Relaxed structures from a DFT study of N on O's site in Ga2O3 (R-3c)

They can include metastable forms, forms that only their symmetry keeps from distorting, and reference structures, such as a clean host or a free molecule. Many lattices were held, and may come from another functional.

A supercell with the defect (32 Ga, 1 N and 47 O atoms, charge -1), relaxed in r2SCAN:
80
Lattice="-4.9964 -8.6539 0 -9.9927 0 0 -4.9964 -2.8846 -8.9768" pbc="T T T"
Ga -14.996 -8.664 -8.681
Ga -9.993 -8.646 -8.687
Ga -12.492 -4.328 -8.686
Ga -7.478 -4.319 -8.67
O -14.001 -10.103 -7.856
O -9.019 -10.074 -7.896
O -11.738 -8.773 -7.868
O -14.237 -7.096 -7.861
O -9.237 -7.073 -7.854
O -11.509 -5.769 -7.854
O -6.521 -5.789 -7.867
O -14.242 -4.493 -7.896
O -9.226 -4.452 -7.857
O -11.72 -2.761 -7.876
O -16.723 -8.794 -7.834
O -6.706 -2.752 -7.845
Ga -12.498 -7.214 -7.027
Ga -7.497 -7.226 -7.025
Ga -9.999 -2.885 -7.026
Ga -4.936 -2.891 -6.993
Ga -17.517 -10.129 -6.362
Ga -12.49 -10.102 -6.439
Ga -15.002 -5.771 -6.446
Ga -9.988 -5.772 -6.436
O -15.726 -10.224 -5.61
O -10.797 -10.183 -5.6
O -13.254 -8.529 -5.615
O -8.263 -8.495 -5.604
O -15.974 -7.217 -5.607
O -10.977 -7.207 -5.612
O -13.258 -5.932 -5.619
O -8.255 -5.898 -5.607
O -10.731 -4.203 -5.612
O -5.802 -4.244 -5.623
N -13.523 -2.885 -5.609
O -8.48 -2.885 -5.61
Ga -12.521 -4.296 -4.86
Ga -14.985 -8.652 -4.785
Ga -10.006 -8.653 -4.776
Ga -7.494 -4.322 -4.782
Ga -12.493 -7.196 -4.196
Ga -7.502 -7.209 -4.194
Ga -9.999 -2.883 -4.195
Ga -4.935 -2.877 -4.227
O -6.513 -8.654 -3.369
O -11.517 -8.634 -3.356
O -14.231 -7.346 -3.367
O -9.238 -7.323 -3.359
O -11.729 -5.625 -3.387
O -6.744 -5.646 -3.352
O -9.004 -4.32 -3.367
O -6.704 -3.013 -3.376
O -9.229 -1.313 -3.364
O -4.023 -4.349 -3.326
O -11.718 -3.003 -3.344
O -4.251 -1.272 -3.325
Ga -7.479 -1.449 -2.551
Ga -10 -5.758 -2.54
Ga -4.997 -5.776 -2.535
Ga -2.499 -1.44 -2.535
Ga -12.5 -4.328 -1.981
Ga -7.486 -4.332 -1.956
Ga -14.98 -8.659 -1.948
Ga -9.99 -8.646 -1.939
O -13.243 -8.79 -1.125
O -8.245 -8.777 -1.107
O -10.757 -7.08 -1.117
O -5.758 -7.084 -1.137
O -13.463 -5.769 -1.122
O -8.477 -5.77 -1.121
O -10.754 -4.463 -1.129
O -5.756 -4.457 -1.108
O -8.247 -2.765 -1.139
O -3.253 -2.752 -1.12
O -10.974 -1.44 -1.122
O -5.978 -1.445 -1.12
Ga -12.5 -7.211 -0.264
Ga -7.486 -7.208 -0.288
Ga -9.99 -2.892 -0.305
Ga -4.988 -2.88 -0.296

A supercell with the defect (64 Ga, 1 N and 95 O atoms, charge -1), relaxed in r2SCAN:
160
Lattice="9.9927 -5.7693 -4.4884 0 11.5386 -4.4884 9.9927 5.7693 4.4884" pbc="T T T"
O 8.28 5.902 -7.85
Ga 10.052 5.766 -6.994
Ga 9.982 2.883 -6.442
Ga 7.495 7.212 -6.441
Ga 12.46 7.181 -6.36
O 9.003 1.432 -5.612
O 11.727 2.719 -5.617
O 9.185 4.41 -5.62
O 6.503 5.769 -5.611
N 11.456 5.769 -5.61
O 4.239 7.082 -5.61
O 9.185 7.129 -5.601
O 14.254 7.088 -5.61
O 6.726 8.792 -5.618
O 11.727 8.82 -5.604
Ga 12.46 4.358 -4.861
Ga 9.995 0.001 -4.783
Ga 7.495 4.326 -4.78
Ga 4.994 8.657 -4.785
Ga 9.982 8.655 -4.779
Ga 14.997 8.658 -4.783
Ga 9.986 -2.879 -4.198
Ga 7.489 1.44 -4.193
Ga 12.49 1.451 -4.194
Ga 5 5.772 -4.195
Ga 10.051 5.773 -4.227
Ga 14.98 5.768 -4.194
Ga 2.495 10.097 -4.191
Ga 7.49 10.1 -4.195
Ga 12.485 10.099 -4.195
Ga 17.505 10.104 -4.181
O 10.966 -4.302 -3.411
O 8.241 -3.002 -3.383
O 10.748 -1.308 -3.367
O 8.473 0 -3.366
O 13.473 0 -3.366
O 5.75 1.311 -3.362
O 10.748 1.308 -3.366
O 3.262 3.017 -3.365
O 13.253 3.018 -3.383
O 5.98 4.33 -3.365
O 15.973 4.327 -3.366
O 3.26 5.639 -3.367
O 8.28 5.636 -3.371
O 5.763 7.342 -3.368
O 15.746 7.34 -3.363
O 3.482 8.65 -3.368
O 18.461 8.636 -3.379
O 8.468 8.672 -3.354
O 13.475 8.658 -3.365
O 0.745 9.93 -3.405
O 5.753 9.968 -3.37
O 10.748 9.984 -3.363
O 15.756 9.966 -3.364
O 3.269 11.663 -3.39
O 8.25 11.672 -3.367
O 13.253 11.668 -3.366
O 10.976 12.982 -3.364
O 13.253 -3.018 -3.35
O 8.241 3.002 -3.35
O 10.966 4.302 -3.322
O 13.261 5.645 -3.342
O 10.737 7.378 -3.327
Ga 7.512 7.204 -2.552
Ga 12.49 -1.451 -2.539
Ga 7.489 -1.44 -2.54
Ga 4.999 2.885 -2.532
Ga 9.987 2.879 -2.535
Ga 14.982 2.887 -2.547
Ga 2.493 7.209 -2.537
Ga 12.488 7.211 -2.541
Ga 17.482 7.208 -2.537
Ga 4.987 11.54 -2.539
Ga 9.99 11.544 -2.539
Ga 14.993 11.536 -2.538
Ga 7.502 4.328 -1.952
Ga 12.481 4.324 -1.98
Ga 17.485 4.323 -1.95
Ga 12.494 12.977 -1.952
Ga 4.988 0.006 -1.946
Ga 9.995 -0.001 -1.949
Ga 14.991 0 -1.95
Ga 2.501 4.322 -1.948
Ga 5.004 8.65 -1.95
Ga 9.998 8.657 -1.945
Ga 14.987 8.65 -1.948
Ga 7.492 12.982 -1.948
O 4.013 -1.446 -1.13
O 9.003 -1.432 -1.121
O 14.013 -1.437 -1.117
O 6.73 -0.123 -1.123
O 11.736 -0.118 -1.124
O 16.731 -0.129 -1.118
O 4.232 1.578 -1.119
O 9.234 1.57 -1.119
O 14.233 1.57 -1.125
O 1.519 2.887 -1.134
O 6.51 2.889 -1.118
O 11.511 2.882 -1.11
O 16.503 2.88 -1.126
O 4.241 4.199 -1.119
O 9.228 4.194 -1.104
O 14.225 4.191 -1.125
O 19.227 4.199 -1.125
O 1.743 5.887 -1.121
O 6.739 5.898 -1.126
O 11.735 5.9 -1.117
O 16.723 5.892 -1.121
O 4.02 7.207 -1.127
O 9.009 7.213 -1.114
O 14.006 7.215 -1.114
O 6.741 8.521 -1.121
O 11.738 8.531 -1.111
O 16.719 8.515 -1.114
O 4.262 10.22 -1.123
O 9.236 10.227 -1.118
O 14.231 10.226 -1.123
O 6.52 11.539 -1.122
O 11.512 11.539 -1.122
O 9.236 12.85 -1.127
O 11.738 14.546 -1.134
O 6.741 14.556 -1.123
Ga 2.488 1.445 -0.264
Ga 7.493 1.446 -0.294
Ga 12.494 1.447 -0.296
Ga 17.495 1.441 -0.292
Ga 4.999 5.77 -0.295
Ga 9.996 5.768 -0.298
Ga 14.981 5.763 -0.298
Ga 7.492 10.095 -0.296
Ga 12.494 10.1 -0.292
Ga 9.998 14.421 -0.299
Ga 4.989 2.882 0.303
Ga 9.996 2.886 0.296
Ga 14.992 2.884 0.288
Ga 7.498 7.211 0.291
Ga 12.491 7.214 0.294
Ga 9.99 11.533 0.295
O 5.981 1.442 1.122
O 15.973 1.439 1.12
O 8.254 2.754 1.123
O 13.255 2.753 1.121
O 5.757 4.457 1.124
O 10.752 4.457 1.124
O 15.743 4.458 1.118
O 8.477 5.769 1.122
O 13.472 5.769 1.122
O 5.757 7.081 1.12
O 10.752 7.082 1.12
O 8.254 8.785 1.121
O 10.976 10.095 1.12
O 8.25 11.406 1.123
O 10.748 13.094 1.119
Ga 12.491 4.325 1.95
Ga 9.996 8.653 1.949
Ga 7.498 4.327 1.953
Ga 9.996 5.77 2.542
O 9.228 7.345 3.349
O 9.009 4.325 3.359
O 11.735 5.638 3.361

A supercell with the defect (32 Ga, 1 N and 47 O atoms, charge -1), relaxed in HSE06:
80
Lattice="-4.9859 -8.6358 0 -9.9717 0 0 -4.9859 -2.8786 -8.9693" pbc="T T T"
Ga -14.965 -8.646 -8.67
Ga -9.973 -8.628 -8.675
Ga -12.466 -4.319 -8.676
Ga -7.462 -4.31 -8.656
O -9.003 -10.051 -7.891
O -11.714 -8.753 -7.863
O -14.206 -7.084 -7.855
O -6.511 -5.777 -7.86
O -14.211 -4.483 -7.891
O -11.696 -2.759 -7.868
O -13.975 -10.082 -7.849
O -16.687 -8.773 -7.828
O -9.217 -7.061 -7.847
O -11.488 -5.757 -7.847
O -9.206 -4.441 -7.85
O -6.69 -2.749 -7.837
Ga -12.473 -7.199 -7.026
Ga -7.482 -7.212 -7.023
Ga -9.979 -2.879 -7.025
Ga -4.923 -2.885 -6.99
Ga -12.464 -10.081 -6.428
Ga -14.972 -5.759 -6.437
Ga -9.968 -5.76 -6.427
Ga -17.482 -10.107 -6.349
O -15.696 -10.201 -5.604
O -10.777 -10.157 -5.596
O -13.229 -8.513 -5.61
O -8.248 -8.479 -5.598
O -15.939 -7.202 -5.603
O -10.953 -7.192 -5.608
O -13.232 -5.918 -5.615
O -8.241 -5.884 -5.602
O -10.712 -4.197 -5.608
O -5.793 -4.24 -5.618
N -13.499 -2.879 -5.604
O -8.462 -2.879 -5.605
Ga -12.497 -4.288 -4.863
Ga -14.954 -8.634 -4.785
Ga -9.987 -8.635 -4.776
Ga -7.478 -4.313 -4.783
Ga -12.468 -7.181 -4.188
Ga -7.487 -7.194 -4.186
Ga -9.979 -2.877 -4.187
Ga -4.922 -2.871 -4.221
O -11.496 -8.615 -3.353
O -6.502 -8.635 -3.366
O -14.2 -7.328 -3.364
O -9.219 -7.305 -3.356
O -11.703 -5.616 -3.384
O -8.988 -4.311 -3.365
O -6.688 -3.004 -3.374
O -9.208 -1.312 -3.361
O -6.729 -5.636 -3.349
O -4.017 -4.342 -3.322
O -11.694 -2.994 -3.342
O -4.241 -1.27 -3.321
Ga -7.462 -1.447 -2.555
Ga -4.987 -5.764 -2.536
Ga -9.98 -5.746 -2.542
Ga -2.494 -1.437 -2.536
Ga -12.476 -4.319 -1.976
Ga -7.47 -4.323 -1.951
Ga -14.949 -8.641 -1.941
Ga -9.969 -8.629 -1.933
O -13.217 -8.77 -1.124
O -8.229 -8.756 -1.104
O -10.735 -7.068 -1.114
O -5.747 -7.072 -1.137
O -13.433 -5.757 -1.121
O -8.458 -5.758 -1.121
O -10.733 -4.451 -1.129
O -5.746 -4.446 -1.106
O -8.23 -2.763 -1.139
O -3.248 -2.748 -1.119
O -10.949 -1.437 -1.121
O -5.963 -1.442 -1.119
Ga -12.476 -7.196 -0.266
Ga -7.47 -7.192 -0.292
Ga -9.968 -2.886 -0.309
Ga -4.977 -2.874 -0.301

A supercell with the defect (32 Ga, 1 N and 47 O atoms, charge -1), relaxed in PBEsol:
80
Lattice="-5.0039 -8.667 0 -10.0078 0 0 -5.0039 -2.889 -8.9679" pbc="T T T"
Ga -15.019 -8.677 -8.664
Ga -10.009 -8.659 -8.669
Ga -12.511 -4.335 -8.669
Ga -7.489 -4.325 -8.651
O -9.031 -10.088 -7.888
O -11.758 -8.788 -7.861
O -14.26 -7.104 -7.854
O -6.53 -5.799 -7.86
O -14.265 -4.501 -7.888
O -11.742 -2.764 -7.865
O -14.021 -10.119 -7.848
O -16.749 -8.809 -7.824
O -9.253 -7.082 -7.845
O -11.525 -5.778 -7.846
O -9.241 -4.46 -7.849
O -6.717 -2.754 -7.836
Ga -12.518 -7.225 -7.029
Ga -7.509 -7.238 -7.026
Ga -10.016 -2.89 -7.027
Ga -4.943 -2.895 -6.992
Ga -12.509 -10.117 -6.424
Ga -15.026 -5.78 -6.432
Ga -10.004 -5.781 -6.422
Ga -17.546 -10.145 -6.345
O -15.75 -10.242 -5.604
O -10.812 -10.2 -5.596
O -13.274 -8.541 -5.609
O -8.276 -8.508 -5.597
O -16.001 -7.228 -5.601
O -10.997 -7.218 -5.606
O -13.277 -5.943 -5.614
O -8.267 -5.91 -5.602
O -10.749 -4.209 -5.607
O -5.81 -4.25 -5.617
N -13.55 -2.889 -5.602
O -8.496 -2.889 -5.604
Ga -12.542 -4.303 -4.865
Ga -15.008 -8.665 -4.788
Ga -10.022 -8.666 -4.779
Ga -7.505 -4.329 -4.786
Ga -12.513 -7.207 -4.184
Ga -7.514 -7.22 -4.181
Ga -10.016 -2.888 -4.182
Ga -4.942 -2.882 -4.216
O -6.521 -8.667 -3.366
O -11.533 -8.647 -3.353
O -14.254 -7.358 -3.363
O -9.254 -7.335 -3.355
O -11.748 -5.631 -3.385
O -9.017 -4.326 -3.364
O -6.714 -3.019 -3.373
O -9.244 -1.313 -3.36
O -6.756 -5.652 -3.348
O -4.027 -4.358 -3.324
O -11.739 -3.009 -3.342
O -4.259 -1.272 -3.321
Ga -7.49 -1.452 -2.558
Ga -10.016 -5.767 -2.546
Ga -5.006 -5.785 -2.54
Ga -2.504 -1.442 -2.54
Ga -12.52 -4.335 -1.972
Ga -15.003 -8.672 -1.937
Ga -10.005 -8.659 -1.928
Ga -7.497 -4.339 -1.946
O -13.262 -8.805 -1.124
O -8.256 -8.792 -1.105
O -10.773 -7.089 -1.115
O -5.766 -7.094 -1.136
O -13.486 -5.778 -1.12
O -8.493 -5.778 -1.12
O -10.77 -4.472 -1.129
O -5.764 -4.466 -1.107
O -8.258 -2.769 -1.139
O -3.257 -2.755 -1.119
O -10.994 -1.442 -1.121
O -5.989 -1.446 -1.118
Ga -12.52 -7.221 -0.271
Ga -7.498 -7.219 -0.296
Ga -10.005 -2.897 -0.314
Ga -4.995 -2.885 -0.305
